Relaxed structures: Re3B

A uniaxial stress strained Re3B along [010]. Positive strain is tensile. The atoms and the rest of the lattice relaxed, so that the only stress is the imposed one.

Re3B (Cmcm), +1% uniaxial strain along [010], relaxed in PBE:
{"group": "Cmcm", "cell": {"a": 2.895, "b": 9.489, "c": 7.316}, "sites": [["B", "4c", 0, 0.2535, 0.25], ["Re", "4c", 0, 0.4246, 0.75], ["Re", "8f", 0, 0.1328, 0.5653]]}

Re3B (Cmcm), +2% uniaxial strain along [010], relaxed in PBE:
{"group": "Cmcm", "cell": {"a": 2.887, "b": 9.583, "c": 7.29}, "sites": [["B", "4c", 0, 0.2523, 0.25], ["Re", "4c", 0, 0.4254, 0.75], ["Re", "8f", 0, 0.1326, 0.5652]]}

Re3B (Cmcm), +3% uniaxial strain along [010], relaxed in PBE:
{"group": "Cmcm", "cell": {"a": 2.879, "b": 9.677, "c": 7.268}, "sites": [["B", "4c", 0, 0.2513, 0.25], ["Re", "4c", 0, 0.4263, 0.75], ["Re", "8f", 0, 0.1323, 0.565]]}

Re3B (Cmcm), +3% uniaxial strain along [010], other dimensions held, relaxed in PBE:
{"group": "Cmcm", "cell": {"a": 2.903, "b": 9.677, "c": 7.344}, "sites": [["B", "4c", 0, 0.2524, 0.25], ["Re", "4c", 0, 0.4251, 0.75], ["Re", "8f", 0, 0.1321, 0.5657]]}
